Monoclinic Pb2CN2Br2 from first principles

Pb2CN2Br2 was modelled from Eu2CN2Cl2 (C2/m) by replacing Eu by Pb, then replacing Cl by Br.

VASP relaxed the cell in r2SCAN, with PBE PAW potentials (C, N, Br, Pb_d), a 520 eV cutoff, Gaussian smearing of 0.02 eV. A copy was also relaxed with the hybrid HSE06 (VASP) and PBEsol (VASP).

Computing times, on virtual CPUs of a shared AMD EPYC server
Method | k-points | One run
r2SCAN (VASP) | 7×7×4 | not given
PBEsol (VASP) | 7×7×4 | not given
GLLB-SC (GPAW) | 7×7×4 | 3.6 min on 2 CPUs
Hartree-Fock (VASP) | 4×4×2 | not given
HSE06 (VASP) | 4×4×2 | not given
One run is the wall time to compute the 7-atom cell from scratch, at fixed geometry with those k-points, plus any analysis of its bands, orbitals and charges, which differs between methods. Semilocal runs correct the energies, forces and stresses of HSE06 (VASP) for a coarse k-mesh, and a single run's time leaves them out.

Spin-orbit coupling is left out of the properties listed below, though the crystal holds Pb. The formation energy's elemental references include the Br2 molecule and diamond-cubic C. The HSE06 k-mesh is coarse, which can put its gap about 0.05 eV off.

The crystal is monoclinic (C2/m). Its primitive cell in extended XYZ format, in Å:
7
Lattice="4.9424 -2.1164 0.0201 4.9424 2.1164 0.0201 -0.9995 0 7.8422" pbc="T T T"
C 0 0 0
N 0.204 0 7.574
N 8.681 0 0.309
Br 3.033 0 5.176
Br 5.853 0 2.707
Pb 2.84 0 1.657
Pb 6.045 0 6.225

Property | r2SCAN | HSE06 | PBEsol
Band gap (eV) | 2.71 | 3.13 | 2.24
Formation energy (eV/atom) | −0.553 | −0.416 | −0.445
Volume per atom (Å³) | 23.45 | 23.99 | 22.53
Mean static permittivity | n/a | n/a | 23.3
Bulk modulus (GPa) | 32 | n/a | 37
Harmonic-mean electron mass (m_e) | 0.560 | n/a | 0.508

In r2SCAN the gap is nearly direct; the valence edge is mainly N p, Pb s and Br p; the conduction edge is mainly Pb p. Hartree-Fock typically makes a semiconductor's gap 5.9 eV too wide. Hartree-Fock in the program VASP disagrees on the band gap, giving 8.72 eV. GLLB-SC in the program GPAW disagrees on the band gap, giving 4.06 eV.

At 0 K, PBEsol finds no imaginary vibration at the zone centre.